Relaxed structures: CoAgCuAl

Biaxial strain was applied to CoAgCuAl in the (001) plane. Positive strain is tensile. The atoms and the rest of the lattice relaxed, so that the only stress is the imposed one.

CoAgCuAl (I-4m2), -2% biaxial strain in the (001) plane, spin-polarized, relaxed in PBEsol (VASP):
{"group": "I-4m2", "cell": {"a": 3.586, "c": 7.989}, "sites": [["Ag", "2d", 0, 0.5, 0.75], ["Al", "2a", 0, 0, 0], ["Co", "2b", 0, 0, 0.5], ["Cu", "2c", 0, 0.5, 0.25]]}

CoAgCuAl (I-4m2), -1% biaxial strain in the (001) plane, spin-polarized, relaxed in PBEsol (VASP):
{"group": "I-4m2", "cell": {"a": 3.623, "c": 7.886}, "sites": [["Ag", "2d", 0, 0.5, 0.75], ["Al", "2a", 0, 0, 0], ["Co", "2b", 0, 0, 0.5], ["Cu", "2c", 0, 0.5, 0.25]]}

CoAgCuAl (I-4m2), +1% biaxial strain in the (001) plane, spin-polarized, relaxed in PBEsol (VASP):
{"group": "I-4m2", "cell": {"a": 3.696, "c": 7.662}, "sites": [["Ag", "2d", 0, 0.5, 0.75], ["Al", "2a", 0, 0, 0], ["Co", "2b", 0, 0, 0.5], ["Cu", "2c", 0, 0.5, 0.25]]}

CoAgCuAl (I-4m2), +2% biaxial strain in the (001) plane, spin-polarized, relaxed in PBEsol (VASP):
{"group": "I-4m2", "cell": {"a": 3.732, "c": 7.543}, "sites": [["Ag", "2d", 0, 0.5, 0.75], ["Al", "2a", 0, 0, 0], ["Co", "2b", 0, 0, 0.5], ["Cu", "2c", 0, 0.5, 0.25]]}

CoAgCuAl (I-4m2), +2% biaxial strain in the (001) plane, other dimensions held, spin-polarized, relaxed in PBEsol (VASP):
{"group": "I-4m2", "cell": {"a": 3.732, "c": 7.778}, "sites": [["Ag", "2d", 0, 0.5, 0.75], ["Al", "2a", 0, 0, 0], ["Co", "2b", 0, 0, 0.5], ["Cu", "2c", 0, 0.5, 0.25]]}
